Relaxed structures: PtAg3

Biaxial strain was applied to PtAg3 in the (111) plane. Positive strain is tensile. The atoms and the rest of the lattice relaxed, so that the only stress is the imposed one.

PtAg3 (Pm-3m), relaxed in mBEEF (VASP):
{"group": "Pm-3m", "cell": {"a": 4.041}, "sites": [["Ag", "3c", 0, 0.5, 0.5], ["Pt", "1a", 0, 0, 0]]}

PtAg3 (Pm-3m), -1% biaxial strain in the (111) plane, relaxed in r2SCAN (our DFT code):
{"group": "R-3m", "cell": {"a": 5.672, "c": 7.083}, "sites": [["Ag", "9e", 0, 0.5, 0], ["Pt", "3a", 0, 0, 0]]}

PtAg3 (Pm-3m), -1% biaxial strain in the (111) plane, relaxed in PBEsol (our DFT code):
{"group": "R-3m", "cell": {"a": 5.613, "c": 7.011}, "sites": [["Ag", "9e", 0, 0.5, 0], ["Pt", "3a", 0, 0, 0]]}

PtAg3 (Pm-3m), -1% biaxial strain in the (111) plane, relaxed in mBEEF (VASP):
{"group": "R-3m", "cell": {"a": 5.658, "c": 7.066}, "sites": [["Ag", "9e", 0, 0.5, 0], ["Pt", "3a", 0, 0, 0]]}

PtAg3 (Pm-3m), -1% biaxial strain in the (111) plane, relaxed in r2SCAN+SOC (our DFT code):
{"group": "R-3m", "cell": {"a": 5.668, "c": 7.077}, "sites": [["Ag", "9e", 0, 0.5, 0], ["Pt", "3a", 0, 0, 0]]}

PtAg3 (Pm-3m), -1% biaxial strain in the (111) plane, relaxed in HSE06 (our DFT code):
{"group": "R-3m", "cell": {"a": 5.697, "c": 7.112}, "sites": [["Ag", "9e", 0, 0.5, 0], ["Pt", "3a", 0, 0, 0]]}

PtAg3 (Pm-3m), +1% biaxial strain in the (111) plane, relaxed in r2SCAN (our DFT code):
{"group": "R-3m", "cell": {"a": 5.786, "c": 6.953}, "sites": [["Ag", "9e", 0, 0.5, 0], ["Pt", "3a", 0, 0, 0]]}

PtAg3 (Pm-3m), +1% biaxial strain in the (111) plane, relaxed in PBEsol (our DFT code):
{"group": "R-3m", "cell": {"a": 5.726, "c": 6.876}, "sites": [["Ag", "9e", 0, 0.5, 0], ["Pt", "3a", 0, 0, 0]]}

PtAg3 (Pm-3m), +1% biaxial strain in the (111) plane, relaxed in mBEEF (VASP):
{"group": "R-3m", "cell": {"a": 5.772, "c": 6.934}, "sites": [["Ag", "9e", 0, 0.5, 0], ["Pt", "3a", 0, 0, 0]]}

PtAg3 (Pm-3m), +1% biaxial strain in the (111) plane, relaxed in r2SCAN+SOC (our DFT code):
{"group": "R-3m", "cell": {"a": 5.782, "c": 6.947}, "sites": [["Ag", "9e", 0, 0.5, 0], ["Pt", "3a", 0, 0, 0]]}

PtAg3 (Pm-3m), +1% biaxial strain in the (111) plane, relaxed in HSE06 (our DFT code):
{"group": "R-3m", "cell": {"a": 5.812, "c": 6.984}, "sites": [["Ag", "9e", 0, 0.5, 0], ["Pt", "3a", 0, 0, 0]]}

PtAg3 (Pm-3m), +2% biaxial strain in the (111) plane, relaxed in r2SCAN (our DFT code):
{"group": "R-3m", "cell": {"a": 5.844, "c": 6.889}, "sites": [["Ag", "9e", 0, 0.5, 0], ["Pt", "3a", 0, 0, 0]]}

PtAg3 (Pm-3m), +2% biaxial strain in the (111) plane, relaxed in PBEsol (our DFT code):
{"group": "R-3m", "cell": {"a": 5.783, "c": 6.815}, "sites": [["Ag", "9e", 0, 0.5, 0], ["Pt", "3a", 0, 0, 0]]}

PtAg3 (Pm-3m), +2% biaxial strain in the (111) plane, relaxed in LDA (VASP):
{"group": "R-3m", "cell": {"a": 5.727, "c": 6.745}, "sites": [["Ag", "9e", 0, 0.5, 0], ["Pt", "3a", 0, 0, 0]]}

PtAg3 (Pm-3m), +2% biaxial strain in the (111) plane, relaxed in mBEEF (VASP):
{"group": "R-3m", "cell": {"a": 5.829, "c": 6.87}, "sites": [["Ag", "9e", 0, 0.5, 0], ["Pt", "3a", 0, 0, 0]]}

PtAg3 (Pm-3m), +2% biaxial strain in the (111) plane, relaxed in r2SCAN+SOC (our DFT code):
{"group": "R-3m", "cell": {"a": 5.84, "c": 6.883}, "sites": [["Ag", "9e", 0, 0.5, 0], ["Pt", "3a", 0, 0, 0]]}

PtAg3 (Pm-3m), +2% biaxial strain in the (111) plane, relaxed in HSE06 (our DFT code):
{"group": "R-3m", "cell": {"a": 5.87, "c": 6.927}, "sites": [["Ag", "9e", 0, 0.5, 0], ["Pt", "3a", 0, 0, 0]]}

PtAg3 (Pm-3m), +2% biaxial strain in the (111) plane, relaxed in HSE12s (our DFT code):
{"group": "R-3m", "cell": {"a": 5.877, "c": 6.94}, "sites": [["Ag", "9e", 0, 0.5, 0], ["Pt", "3a", 0, 0, 0]]}

PtAg3 (Pm-3m), +2% biaxial strain in the (111) plane, other dimensions held, relaxed in r2SCAN (our DFT code):
{"group": "R-3m", "cell": {"a": 5.844, "c": 7.017}, "sites": [["Ag", "9e", 0, 0.5, 0], ["Pt", "3a", 0, 0, 0]]}

PtAg3 (Pm-3m), +2% biaxial strain in the (111) plane, other dimensions held, relaxed in PBEsol (our DFT code):
{"group": "R-3m", "cell": {"a": 5.783, "c": 6.943}, "sites": [["Ag", "9e", 0, 0.5, 0], ["Pt", "3a", 0, 0, 0]]}

PtAg3 (Pm-3m), +2% biaxial strain in the (111) plane, other dimensions held, relaxed in mBEEF (VASP):
{"group": "R-3m", "cell": {"a": 5.829, "c": 6.999}, "sites": [["Ag", "9e", 0, 0.5, 0], ["Pt", "3a", 0, 0, 0]]}

PtAg3 (Pm-3m), +2% biaxial strain in the (111) plane, other dimensions held, relaxed in r2SCAN+SOC (our DFT code):
{"group": "R-3m", "cell": {"a": 5.84, "c": 7.012}, "sites": [["Ag", "9e", 0, 0.5, 0], ["Pt", "3a", 0, 0, 0]]}

PtAg3 (Pm-3m), +2% biaxial strain in the (111) plane, other dimensions held, relaxed in HSE06 (our DFT code):
{"group": "R-3m", "cell": {"a": 5.87, "c": 7.048}, "sites": [["Ag", "9e", 0, 0.5, 0], ["Pt", "3a", 0, 0, 0]]}
